Crystal record: Ba2ErVO6 (Fm-3m)

The starting structure is that of Ba2PrSbO6 (R-3), with Pr replaced by Er, and Sb replaced by V.

Method
VASP relaxed the atoms and the lattice in PBE+U, with PBE PAW potentials (O, V_pv, Ba_sv_GW, Er_3), a 520 eV cutoff, Gaussian smearing of 0.05 eV, U = 3.25 eV on V d and 5×5×5 k-points along the computed cell's own vectors. r2SCAN was run once at that geometry, with no U, from the same starting spins. The spins are collinear and spin–orbit coupling is left out, so no moment has an orbital part. An atom's moment is the part within a sphere round it, so the atoms' moments needn't add up to the cell's.

Computing times, on virtual CPUs of a shared Intel Xeon server
Method | k-points | Work | Runs | Total CPU time
PBE+U (VASP) | 5×5×5 | 1 cell of 10 atoms, relaxed | 6 | 1.9 h
r2SCAN (VASP) | 5×5×5 | 1 cell of 10 atoms, fixed geometry | 1 | 4.8 min
A total includes any relaxation, mostly from another method's geometry, and further runs for band edges, spin states, other properties or references, whose cells and meshes can differ.

The 4f electrons of Er are frozen in the core, as in Er³⁺, so no computed moment includes theirs. By Hund's rules the free ion has 9 μB, from spin and orbit together, and a crystal's field can lower that. The PBE+U formation energy is against the pure elements, each relaxed by the same method but with no U on V. It includes the fitted corrections of Wang et al. (2021) that the Materials Project uses: −0.687 eV for each O and −1.700 eV for each V. In a test on known compounds, such values lay typically 0.05 eV per atom from measured enthalpies, and over 0.18 in one case of ten. It doesn't show whether the crystal is stable against other compounds.

Results
Net spin moment of the 10-atom cell, without the 4f electrons of Er: PBE+U gives 0.00 μB, r2SCAN gives 0.00 μB
Formation energy: PBE+U gives −3.226 eV/atom
Volume: PBE+U gives 14.26 Å³ per atom

In PBE+U the state given has no atom with a moment of 0.1 μB or more, and a gap at the computed k-points. Its spins started with sizes of 3 μB on V. The crystal was first relaxed from a start with parallel spins, and two other patterns of signs were then tried at that geometry. Both ended with much the same moments as the first. An order that wasn't tried may lie lower. The relaxation kept the symmetry of the atoms and their starting spins. Any distortions of under 0.02 Å were then averaged out. The crystal started in the space group R-3 and ended in Fm-3m.

Structure
The crystal is cubic, Fm-3m (No. 225), with a = 8.294 Å. These and the sites are of the conventional cell, and the computed one has 10 atoms.

Element | Site | Position | Spin moment in PBE+U, without the 4f electrons of Er (μB) | Spin moment in r2SCAN, without the 4f electrons of Er (μB)
O | 24e | 0, 0, 0.2683 | 0.00 | 0.00
V | 4b | 0, 0, 1/2 | 0.00 | 0.00
Ba | 8c | 1/4, 1/4, 1/4 | 0.00 | 0.00
Er | 4a | 0, 0, 0 | 0.00 | 0.00